Relaxed structures: LaGaSe2

Superlattices of LaGaSe2 and LaGaTe2 were built with (001) interfaces. Each has n planes of Se and then n of Te, and n was varied. Indices refer to the conventional cell of the ordered crystal (Pmn21). Each stands free: its atoms and lattice relaxed, so the two kinds of layer share one in-plane lattice. The two pure crystals are given unstrained, in the same structure.

LaGaSe2 (Pmn21), relaxed in r2SCAN (VASP):
{"group": "Pmn2_1", "cell": {"a": 4.331, "b": 7.821, "c": 5.911}, "sites": [["Ga", "2a", 0, 0.6928, 0.8829], ["La", "2a", 0, 0.2064, 0.0009], ["Se", "2a", 0, 0.075, 0.5005], ["Se", "2a", 0, 0.5675, 0.2655]]}

LaGaSe2 (Pmn21), relaxed in TPSS (VASP):
{"group": "Pmn2_1", "cell": {"a": 4.352, "b": 7.778, "c": 5.895}, "sites": [["Ga", "2a", 0, 0.6918, 0.8784], ["La", "2a", 0, 0.2059, 0.0007], ["Se", "2a", 0, 0.074, 0.5022], ["Se", "2a", 0, 0.5659, 0.2685]]}

LaGaTeSe (Pm), 2 + 2 superlattice, relaxed in r2SCAN (VASP):
{"group": "Pm", "cell": {"a": 6.142, "b": 4.42, "c": 8.106, "beta": 90.45}, "sites": [["Ga", "1a", 0.1138, 0, 0.2986], ["Ga", "1b", 0.6332, 0.5, 0.6873], ["La", "1a", 0.9879, 0, 0.8018], ["La", "1b", 0.504, 0.5, 0.2183], ["Se", "1a", 0.7424, 0, 0.4285], ["Se", "1b", 0.9962, 0.5, 0.0752], ["Te", "1a", 0.4936, 0, 0.9253], ["Te", "1b", 0.2293, 0.5, 0.565]]}

LaGaTeSe (Pm), 2 + 2 superlattice, relaxed in PBEsol (VASP):
{"group": "Pm", "cell": {"a": 6.055, "b": 4.351, "c": 7.944, "beta": 90.48}, "sites": [["Ga", "1a", 0.1203, 0, 0.3017], ["Ga", "1b", 0.6426, 0.5, 0.6787], ["La", "1a", 0.9859, 0, 0.804], ["La", "1b", 0.5015, 0.5, 0.2165], ["Se", "1a", 0.7405, 0, 0.4335], ["Se", "1b", 0.9929, 0.5, 0.0777], ["Te", "1a", 0.4905, 0, 0.9231], ["Te", "1b", 0.2262, 0.5, 0.5647]]}

LaGaTeSe (Pm), 2 + 2 superlattice, relaxed in TPSS (VASP):
{"group": "Pm", "cell": {"a": 6.125, "b": 4.428, "c": 8.057, "beta": 90.58}, "sites": [["Ga", "1a", 0.1191, 0, 0.3014], ["Ga", "1b", 0.6386, 0.5, 0.6835], ["La", "1a", 0.9863, 0, 0.8023], ["La", "1b", 0.5038, 0.5, 0.217], ["Se", "1a", 0.7403, 0, 0.4317], ["Se", "1b", 0.9943, 0.5, 0.0746], ["Te", "1a", 0.4911, 0, 0.9247], ["Te", "1b", 0.2269, 0.5, 0.5647]]}

LaGaTeSe (Pm), 4 + 4 superlattice, relaxed in r2SCAN (VASP):
{"group": "Pm", "cell": {"a": 8.107, "b": 4.447, "c": 12.21, "beta": 90.17}, "sites": [["Ga", "1a", 0.6836, 0, 0.5737], ["Ga", "1a", 0.6966, 0, 0.054], ["Ga", "1b", 0.2903, 0.5, 0.82], ["Ga", "1b", 0.3307, 0.5, 0.3064], ["La", "1a", 0.2033, 0, 0.4814], ["La", "1a", 0.2118, 0, 0.0087], ["La", "1b", 0.7761, 0.5, 0.7619], ["La", "1b", 0.8106, 0.5, 0.2334], ["Se", "1a", 0.0717, 0, 0.243], ["Se", "1a", 0.5654, 0, 0.8733], ["Se", "1b", 0.4355, 0.5, 0.1167], ["Se", "1b", 0.9318, 0.5, 0.9973], ["Te", "1a", 0.0752, 0, 0.7494], ["Te", "1a", 0.5725, 0, 0.3633], ["Te", "1b", 0.4273, 0.5, 0.6187], ["Te", "1b", 0.9176, 0.5, 0.4992]]}

LaGaTeSe (Pm), 4 + 4 superlattice, relaxed in PBEsol (VASP):
{"group": "Pm", "cell": {"a": 7.939, "b": 4.38, "c": 12.031, "beta": 90.23}, "sites": [["Ga", "1a", 0.683, 0, 0.5775], ["Ga", "1a", 0.6878, 0, 0.0579], ["Ga", "1b", 0.2992, 0.5, 0.8244], ["Ga", "1b", 0.3286, 0.5, 0.3079], ["La", "1a", 0.2037, 0, 0.4816], ["La", "1a", 0.2085, 0, 0.0068], ["La", "1b", 0.7784, 0.5, 0.7614], ["La", "1b", 0.8108, 0.5, 0.2331], ["Se", "1a", 0.0742, 0, 0.2425], ["Se", "1a", 0.5588, 0, 0.871], ["Se", "1b", 0.4403, 0.5, 0.1149], ["Se", "1b", 0.932, 0.5, 0.9957], ["Te", "1a", 0.0773, 0, 0.7467], ["Te", "1a", 0.5737, 0, 0.363], ["Te", "1b", 0.4279, 0.5, 0.6172], ["Te", "1b", 0.9156, 0.5, 0.4988]]}

LaGaTe2 (Pmn21), relaxed in PBEsol (VASP):
{"group": "Pmn2_1", "cell": {"a": 4.462, "b": 8.182, "c": 6.204}, "sites": [["Ga", "2a", 0, 0.6881, 0.8597], ["La", "2a", 0, 0.2081, 0.0138], ["Te", "2a", 0, 0.0783, 0.5119], ["Te", "2a", 0, 0.5653, 0.2644]]}

LaGaTe2 (Pmn21), relaxed in TPSS (VASP):
{"group": "Pmn2_1", "cell": {"a": 4.54, "b": 8.296, "c": 6.28}, "sites": [["Ga", "2a", 0, 0.6902, 0.8617], ["La", "2a", 0, 0.2087, 0.013], ["Te", "2a", 0, 0.0765, 0.5112], ["Te", "2a", 0, 0.566, 0.2639]]}
